Tetragonal Ni6SnTeSe from first principles

The starting structure is a calculated one, made by putting other elements into a structure from the Materials Project or the Crystallography Open Database and relaxing it with the learned potential PET-OMat.

How was it computed?
r2SCAN: meta-GGA DFT (our DFT code), gave the structure
HSE06: hybrid DFT (our DFT code), at the r2SCAN geometry
PBEsol: plane-wave DFT (our DFT code), relaxed for itself
MACE-MPA-0: machine-learned potential, relaxed for itself

Computing times, on virtual CPUs of a shared Intel Xeon server
Method | k-points | One run
r2SCAN (our DFT code) | 9×9×9 | 2.7 min on 2 CPUs
r2SCAN (VASP) | 9×9×9 | not given
PBEsol (our DFT code) | 9×9×9 | 2.3 min on 2 CPUs
r2SCAN (our DFT code, second run) | 9×9×9 | 3.6 min on 1 CPU
HSE06 (our DFT code) | 9×9×9 | 2.3 min on 16 CPUs
HSEsol (our DFT code) | 9×9×9 | 2.3 min on 16 CPUs
MACE-MPA-0 | n/a | under 1 s on 1 CPU
One run is the wall time to compute the 9-atom cell from scratch, at fixed geometry with those k-points, plus any analysis of its bands, orbitals and charges, which differs between methods.

The properties listed below are for a state with no moment on Ni. HSE06 tends to make a metal's bands too wide and its moments too large, so a GGA is often nearer to measurement. The density of states is a broadened average over interpolated bands, and can be 20% or more from the value at the Fermi level itself.

Where are the atoms?
data_Ni6SnTeSe
_symmetry_space_group_name_H-M 'I4mm'
_symmetry_Int_Tables_number 107
_cell_length_a 3.734
_cell_length_b 3.734
_cell_length_c 18.557
_cell_angle_alpha 90
_cell_angle_beta 90
_cell_angle_gamma 90
loop_
_atom_site_label
_atom_site_fract_x
_atom_site_fract_y
_atom_site_fract_z
Ni1 0 0 0.9998
Ni2 0 0 0.7024
Ni3 0 0.5 0.4019
Ni4 0 0.5 0.0984
Se1 0 0 0.8278
Sn1 0 0 0.501
Te1 0 0 0.1915

What does the calculation predict?
Property | r2SCAN | HSE06 | PBEsol | MACE-MPA-0
Formation energy (eV/atom) | −0.186 | n/a | −0.246 | −0.213
Volume per atom (Å³) | 14.37 | n/a | 14.08 | 14.69
Bulk modulus (GPa) | n/a | n/a | 138 | 111
Density of states at E_F (states/eV per atom) | 0.64 | 0.43 | 0.67 | n/a
Shear modulus (GPa) | n/a | n/a | 56 | 44
Debye temperature from elasticity (K) | n/a | n/a | 345 | 309

It has no band gap in r2SCAN, and the states at the Fermi level are mainly Ni d. It has none in HSE06 or HSEsol either.

What is known of its stability?
At 0 K, PBEsol finds no imaginary vibration at the zone centre.